Relaxed structures: Ti5VIr6

Films of Ti5VIr6 with (001) faces were cut to different thicknesses. Each has the bulk's composition, and bare surfaces. Indices refer to the conventional cell of the ordered crystal (Immm). The in-plane lattice was held at the bulk's, and all atoms relaxed.

Ti5VIr6 (Immm), relaxed in PBEsol (VASP):
{"group": "Immm", "cell": {"a": 4.111, "b": 6.94, "c": 12.115}, "sites": [["Ir", "4h", 0, 0.2794, 0.5], ["Ir", "8l", 0, 0.2342, 0.1665], ["Ti", "2a", 0, 0, 0], ["Ti", "4i", 0, 0, 0.3577], ["Ti", "4j", 0, 0.5, 0.3163], ["V", "2d", 0, 0.5, 0]]}

The (001) surface of Ti5VIr6 (Immm), 6.1 Å film, relaxed in r2SCAN (VASP):
12
Lattice="6.9683 0 0 0 4.1484 0 0 0 17.4511" pbc="T T F"
Ti 0 0 6.479
Ti 3.484 0 6.596
Ir 1.759 2.074 6.839
Ir 5.209 2.074 6.839
Ir 1.454 0 8.726
Ir 5.515 0 8.726
V 0 2.074 8.726
Ti 3.484 2.074 8.726
Ir 1.759 2.074 10.612
Ir 5.209 2.074 10.612
Ti 3.484 0 10.855
Ti 0 0 10.972

The (001) surface of Ti5VIr6 (Immm), 6.1 Å film, relaxed in PBEsol (VASP):
12
Lattice="6.9399 0 0 0 4.1107 0 0 0 17.4511" pbc="T T F"
Ti 0 0 6.5
Ti 3.47 0 6.63
Ir 1.738 2.055 6.851
Ir 5.202 2.055 6.851
Ir 1.475 0 8.726
Ir 5.465 0 8.726
V 0 2.055 8.726
Ti 3.47 2.055 8.726
Ir 1.738 2.055 10.6
Ir 5.202 2.055 10.6
Ti 3.47 0 10.821
Ti 0 0 10.951

The (001) surface of Ti5VIr6 (Immm), 12.1 Å film, spin-polarized, relaxed in r2SCAN (VASP):
24
Lattice="6.9683 0 0 0 4.1484 0 0 0 23.5086" pbc="T T F"
Ti 3.484 0 6.395
Ti 0 0 6.817
Ir 1.792 2.074 6.766
Ir 5.176 2.074 6.766
Ti 3.484 2.074 8.611
Ir 1.945 0 8.712
Ir 5.023 0 8.712
V 0 2.074 8.728
Ti 0 0 10.469
Ir 1.86 2.074 10.739
Ir 5.109 2.074 10.739
Ti 3.484 0 10.905
Ti 0 2.074 12.604
Ir 1.625 0 12.77
Ir 5.344 0 12.77
Ti 3.484 2.074 13.04
V 3.484 0 14.78
Ir 1.539 2.074 14.797
Ir 5.43 2.074 14.797
Ti 0 0 14.898
Ir 1.692 0 16.743
Ir 5.276 0 16.743
Ti 3.484 2.074 16.692
Ti 0 2.074 17.114

The (001) surface of Ti5VIr6 (Immm), 12.1 Å film, spin-polarized, relaxed in PBEsol (VASP):
24
Lattice="6.9399 0 0 0 4.1107 0 0 0 23.5086" pbc="T T F"
Ti 3.47 0 6.478
Ir 1.788 2.055 6.821
Ir 5.152 2.055 6.821
Ti 0 0 6.931
Ir 1.933 0 8.745
Ir 5.007 0 8.745
Ti 3.47 2.055 8.664
V 0 2.055 8.755
Ti 0 0 10.492
Ir 1.842 2.055 10.74
Ir 5.098 2.055 10.74
Ti 3.47 0 10.935
Ti 0 2.055 12.573
Ir 1.628 0 12.768
Ir 5.312 0 12.768
Ti 3.47 2.055 13.017
Ti 0 0 14.845
V 3.47 0 14.754
Ir 1.537 2.055 14.764
Ir 5.403 2.055 14.764
Ti 3.47 2.055 16.578
Ir 1.682 0 16.688
Ir 5.258 0 16.688
Ti 0 2.055 17.031

The (001) surface of Ti5VIr6 (Immm), 18.2 Å film, relaxed in r2SCAN (VASP):
36
Lattice="6.9683 0 0 0 4.1484 0 0 0 29.5661" pbc="T T F"
Ti 3.484 0 6.404
Ir 1.804 2.074 6.749
Ir 5.165 2.074 6.749
Ti 0 0 6.885
Ti 3.484 2.074 8.602
Ir 1.95 0 8.696
Ir 5.018 0 8.696
V 0 2.074 8.698
Ti 0 0 10.441
Ir 1.866 2.074 10.712
Ir 5.102 2.074 10.712
Ti 3.484 0 10.895
Ti 0 2.074 12.54
Ir 1.634 0 12.747
Ir 5.334 0 12.747
Ti 3.484 2.074 13.047
Ti 0 0 14.783
V 3.484 0 14.783
Ir 1.535 2.074 14.783
Ir 5.433 2.074 14.783
Ti 3.484 2.074 16.519
Ir 1.634 0 16.819
Ir 5.334 0 16.819
Ti 0 2.074 17.026
Ti 3.484 0 18.671
Ir 1.866 2.074 18.854
Ir 5.102 2.074 18.854
Ti 0 0 19.125
Ir 1.95 0 20.87
Ir 5.018 0 20.87
V 0 2.074 20.868
Ti 3.484 2.074 20.964
Ti 0 0 22.681
Ir 1.804 2.074 22.817
Ir 5.165 2.074 22.817
Ti 3.484 0 23.162

The (001) surface of Ti5VIr6 (Immm), 18.2 Å film, relaxed in PBEsol (VASP):
36
Lattice="6.9399 0 0 0 4.1107 0 0 0 29.5661" pbc="T T F"
Ti 3.47 0 6.476
Ir 1.791 2.055 6.816
Ir 5.149 2.055 6.816
Ti 0 0 6.949
Ir 1.936 0 8.745
Ir 5.004 0 8.745
Ti 3.47 2.055 8.657
V 0 2.055 8.761
Ti 0 0 10.489
Ir 1.854 2.055 10.742
Ir 5.086 2.055 10.742
Ti 3.47 0 10.93
Ti 0 2.055 12.555
Ir 1.638 0 12.768
Ir 5.302 0 12.768
Ti 3.47 2.055 13.056
Ti 0 0 14.783
V 3.47 0 14.783
Ir 1.534 2.055 14.783
Ir 5.406 2.055 14.783
Ti 3.47 2.055 16.51
Ir 1.638 0 16.798
Ir 5.302 0 16.798
Ti 0 2.055 17.011
Ti 3.47 0 18.637
Ir 1.854 2.055 18.824
Ir 5.086 2.055 18.824
Ti 0 0 19.077
Ir 1.936 0 20.821
Ir 5.004 0 20.821
V 0 2.055 20.805
Ti 3.47 2.055 20.91
Ti 0 0 22.617
Ir 1.791 2.055 22.75
Ir 5.149 2.055 22.75
Ti 3.47 0 23.09
